Crystal record: Zn4Hg5S3Te6 (P1)

This crystal was derived from Hg3STe2 (P3m1; itself made from HgTe by substitution) by replacing 44.4% of the Hg by Zn in an ordered pattern.

Method
r2SCAN: meta-GGA DFT (VASP), gave the structure
PBE: plane-wave DFT (GPAW), relaxed for itself
PET-OMat-S: machine-learned potential, relaxed for itself

Computing times, on virtual CPUs of a shared server
Method | k-points | One run
r2SCAN (VASP) | 3×3×2 | not given
r2SCAN (GPAW) | 3×3×2 | 61 min on 8 CPUs
PBE (GPAW) | 3×3×2 | 6.4 min on 8 CPUs
rSCAN (VASP) | 3×3×2 | not given
r2SCAN0 (VASP) | 2×2×1 | not given
PET-OMat-S | n/a | under 1 s on 1 CPU
One run is the wall time to compute the 18-atom cell from scratch, at fixed geometry with those k-points, plus any analysis of its bands, orbitals and charges, which differs between methods.

The formation energy's elemental references include the S8 molecule.

Properties
Method | Formation energy (eV/atom) | Volume per atom (Å³) | Bulk modulus (GPa)
r2SCAN | −0.359 | 29.08 | n/a
PBE | −0.313 | 29.95 | n/a
PET-OMat-S | −0.289 | 30.15 | 41

It has no band gap in r2SCAN.

Stability
At 0 K, PET-OMat-S finds no imaginary vibration in a supercell of 72 atoms. Its r2SCAN energy of mixing from Hg3STe2 and Zn3STe2 in the P3m1 structure is +11 meV/atom.

Structure
The crystal is triclinic (P1). Its primitive cell in extended XYZ format, in Å:
18
Lattice="0.0184 7.5257 -0.0151 -6.5297 3.7469 0.0135 -0.0344 -0.0214 10.6384" pbc="T T T"
S -6.366 6.147 4.366
S -2.298 6.154 4.501
S -4.34 2.65 4.376
Te -0.172 7.431 7.985
Te -2.197 3.885 8.01
Te -4.262 7.455 7.828
Te -4.36 4.885 1.078
Te -0.091 5.094 0.883
Te -2.077 1.338 0.89
Zn -6.511 3.781 0.022
Zn -2.213 3.819 0.02
Zn -4.332 4.988 3.809
Zn -2.209 6.219 6.813
Hg -4.37 7.438 10.626
Hg -6.48 8.723 3.704
Hg -2.162 8.722 3.689
Hg -0.049 2.466 6.912
Hg -4.398 2.566 6.936